La3AlGa4SnO14 (P3)

La3AlGa4SnO14 was built from La3Ga5SnO14 (P321) by replacing 20% of the Ga by Al in an ordered pattern.

Method
The geometry is from HSE06 (VASP, 520 eV cutoff) under symmetry constraints. Values from r2SCAN (VASP) and the machine-learned potential MACE-MPA-0 follow a separate relaxation.

Computing times, on virtual CPUs of a shared AMD EPYC server
Method | k-points | One run
HSE06 (VASP) | 2×2×3 | 25 min on 16 CPUs
r2SCAN (VASP) | 3×3×4 | 4.3 min on 8 CPUs
r2SCANh (VASP) | 2×2×2 | 7.1 min on 16 CPUs
G0W0@r2SCAN (VASP) | 2×2×3 | 23 min on 16 CPUs
MACE-MPA-0 | n/a | under 1 s on 1 CPU
One run is the wall time to compute the 23-atom cell from scratch, at fixed geometry with those k-points, plus any analysis of its bands, orbitals and charges, which differs between methods. Semilocal runs correct the energies, forces and stresses of HSE06 (VASP) for a coarse k-mesh, and a single run's time leaves them out.

The HSE06 k-mesh is coarse, which can put its gap about 0.05 eV off.

Structure
data_La3AlGa4SnO14
_symmetry_space_group_name_H-M 'P3'
_symmetry_Int_Tables_number 143
_cell_length_a 8.265
_cell_length_b 8.265
_cell_length_c 5.142
_cell_angle_alpha 90
_cell_angle_beta 90
_cell_angle_gamma 120
loop_
_atom_site_label
_atom_site_fract_x
_atom_site_fract_y
_atom_site_fract_z
O1 0.3333 0.6667 0.7994
O2 0.6667 0.3333 0.1801
O3 0.0811 0.2267 0.7612
O4 0.2279 0.0871 0.2424
O5 0.306 0.4638 0.3078
O6 0.462 0.3232 0.6918
Al1 0.3333 0.6667 0.462
Ga1 0.6667 0.3333 0.5312
Ga2 0.2441 0.2491 0.5007
Sn1 0 0 0.0018
La1 0.0033 0.4294 0.0046

La has 8 O at 2.41 to 3.03 Å; Al has 4 O at 1.73 to 1.76 Å; Ga has 4 O at 1.81 to 1.87 Å.

Stability
At 0 K, MACE-MPA-0 finds no imaginary vibration in a supercell of 46 atoms.

Properties
Property | Method and value
Band gap (eV) | HSE06 gives 5.37, r2SCAN gives 4.25
Formation energy (eV/atom) | HSE06 gives −2.684, r2SCAN gives −2.818, MACE-MPA-0 gives −2.698
Volume per atom (Å³) | HSE06 gives 13.23, r2SCAN gives 13.27, MACE-MPA-0 gives 13.57
Bulk modulus (GPa) | MACE-MPA-0 gives 122
Harmonic-mean electron mass (m_e) | r2SCAN gives 0.431
Harmonic-mean hole mass (m_e) | r2SCAN gives 3.63

In HSE06 the gap is indirect.